Relaxed structures: Ni3Si

Hydrostatic pressure was applied to Ni3Si. The atoms and the lattice relaxed at each pressure.

Ni3Si (Pm-3m), relaxed in revPBE (GPAW):
{"group": "Pm-3m", "cell": {"a": 3.526}, "sites": [["Ni", "3c", 0, 0.5, 0.5], ["Si", "1a", 0, 0, 0]]}

Ni3Si (Pm-3m), at 2.5 GPa, relaxed in PBEsol (VASP):
{"group": "Pm-3m", "cell": {"a": 3.449}, "sites": [["Ni", "3c", 0, 0.5, 0.5], ["Si", "1a", 0, 0, 0]]}

Ni3Si (Pm-3m), at 2.5 GPa, relaxed in revPBE (GPAW):
{"group": "Pm-3m", "cell": {"a": 3.512}, "sites": [["Ni", "3c", 0, 0.5, 0.5], ["Si", "1a", 0, 0, 0]]}

Ni3Si (Pm-3m), at 2.5 GPa, relaxed in r2SCAN (VASP):
{"group": "Pm-3m", "cell": {"a": 3.453}, "sites": [["Ni", "3c", 0, 0.5, 0.5], ["Si", "1a", 0, 0, 0]]}

Ni3Si (Pm-3m), at 5 GPa, relaxed in PBEsol (VASP):
{"group": "Pm-3m", "cell": {"a": 3.438}, "sites": [["Ni", "3c", 0, 0.5, 0.5], ["Si", "1a", 0, 0, 0]]}

Ni3Si (Pm-3m), at 5 GPa, relaxed in revPBE (GPAW):
{"group": "Pm-3m", "cell": {"a": 3.499}, "sites": [["Ni", "3c", 0, 0.5, 0.5], ["Si", "1a", 0, 0, 0]]}

Ni3Si (Pm-3m), at 5 GPa, relaxed in r2SCAN (VASP):
{"group": "Pm-3m", "cell": {"a": 3.442}, "sites": [["Ni", "3c", 0, 0.5, 0.5], ["Si", "1a", 0, 0, 0]]}

Ni3Si (Pm-3m), at 10 GPa, relaxed in PBEsol (VASP):
{"group": "Pm-3m", "cell": {"a": 3.417}, "sites": [["Ni", "3c", 0, 0.5, 0.5], ["Si", "1a", 0, 0, 0]]}

Ni3Si (Pm-3m), at 10 GPa, relaxed in revPBE (GPAW):
{"group": "Pm-3m", "cell": {"a": 3.475}, "sites": [["Ni", "3c", 0, 0.5, 0.5], ["Si", "1a", 0, 0, 0]]}

Ni3Si (Pm-3m), at 10 GPa, relaxed in r2SCAN (VASP):
{"group": "Pm-3m", "cell": {"a": 3.421}, "sites": [["Ni", "3c", 0, 0.5, 0.5], ["Si", "1a", 0, 0, 0]]}
